Computed properties of HgSnSTe (P21/m)

This crystal was modelled from PbSnSTe (P21/m; itself made from PbS by substitution) by replacing Pb by Hg.

GPAW relaxed the cell in PBEsol, with GPAW's PBE PAW data sets, plane waves to 550 eV, Gaussian smearing of 0.1 eV. A copy was also relaxed with r2SCAN (VASP).

Computing times, on virtual CPUs of a shared Intel Xeon server
Method | k-points | One run
PBEsol (GPAW) | 5×9×5 | 2.9 min on 4 CPUs
r2SCAN (VASP) | 5×9×5 | not given
rMS-RPBEl (VASP) | 5×9×5 | not given
HSE06 (VASP) | 3×5×3 | not given
One run is the wall time to compute the 8-atom cell from scratch, at fixed geometry with those k-points, plus any analysis of its bands, orbitals and charges, which differs between methods.

The cell's proportions changed by 30% as it relaxed. A machine-learned potential finds that this structure, once disturbed, distorts and gains at least 35 meV per atom. The formation energy's elemental references include the S8 molecule. The density of states is a broadened average over interpolated bands, and can be 20% or more from the value at the Fermi level itself.

The crystal is monoclinic (P21/m). Its primitive cell in POSCAR format:
HgSnSTe
1.0
8.308 0 -0.251
0 4.1341 0
-3.0635 0 6.1501
S Sn Te Hg
2 2 2 2
Direct
0.1895 0.75 0.505
0.8105 0.25 0.495
0.0237 0.75 0.7551
0.9763 0.25 0.2449
0.7142 0.75 0.913
0.2858 0.25 0.087
0.571 0.75 0.2547
0.429 0.25 0.7453

Property | PBEsol | r2SCAN
Formation energy (eV/atom) | −0.216 | −0.188
Volume per atom (Å³) | 26.01 | 27.34
Density of states at E_F (states/eV per atom) | 0.28 | 0.28

It has no band gap in PBEsol. Local-orbital WC in the program SIESTA has no result, as it relaxes the crystal to another structure. The machine-learned potential PET-OMAD-S has no result, as it relaxes the crystal to another structure.